Monoclinic KIBr from first principles

KIBr was built from CsBr2 (C2/m) by replacing 50% of the Br by I in an ordered pattern, then rearranging the I and Br atoms into a pattern of space group Cm, then replacing Cs by K.

We optimised the atoms and lattice with plane-wave PBEsol, keeping the symmetry. We then ran the hybrid HSE06 on the result. For comparison we relaxed it with r2SCAN.

Computing times, on virtual CPUs of a shared Intel Xeon server
Method | k-points | One run
PBEsol | 4×3×4 | 3.6 min on 1 CPU
r2SCAN | 4×3×4 | 3.3 min on 1 CPU
HSE06 | 3×2×3 | 4.6 min on 2 CPUs
HISS | 3×2×3 | 5.3 min on 2 CPUs
One run is the wall time to compute the 12-atom cell from scratch, at fixed geometry with those k-points, plus any analysis of its bands, orbitals and charges, which differs between methods. Semilocal runs correct the energies, forces and stresses of HSE06 and HISS for a coarse k-mesh, and a single run's time leaves them out.

Spin-orbit coupling is left out of the properties listed below, though the crystal holds I. The formation energy's elemental references include the Br2 molecule and the I2 molecule. The HSE06 k-mesh is coarse, which can put its gap about 0.05 eV off.

The crystal is monoclinic (Cm). Its primitive cell in POSCAR format:
KIBr
1.0
0 6.3151 0
9.0759 0 0.1789
-4.5063 -3.1576 -8.6339
I Br K
4 4 4
Direct
0.6818 0.8127 0.3637
0.1648 0.3072 0.3296
0.5561 0.9391 0.1121
0.444 0.0594 0.8881
0.8369 0.6743 0.6738
0.3229 0.1839 0.6458
0.0525 0.4461 0.105
0.9521 0.5556 0.9042
0.8723 0.1186 0.7446
0.3661 0.5805 0.7321
0.6435 0.41 0.2871
0.1371 0.8919 0.2742

Property | Method and value
Band gap (eV) | PBEsol gives 1.28, HSE06 gives 1.81, r2SCAN gives 1.73
Formation energy (eV/atom) | PBEsol gives −1.253, r2SCAN gives −1.358
Volume per atom (Å³) | PBEsol gives 40.81, r2SCAN gives 42.65
Long-wavelength refractive index | r2SCAN gives 2.10

In PBEsol the gap is indirect; the valence edge is mainly I p and Br p; the conduction edge is mainly Br p and I p. The machine-learned potential MACE-MPA-0 has no result, as it relaxes the crystal to another structure.

At 0 K, r2SCAN finds almost no stiffness against one strain.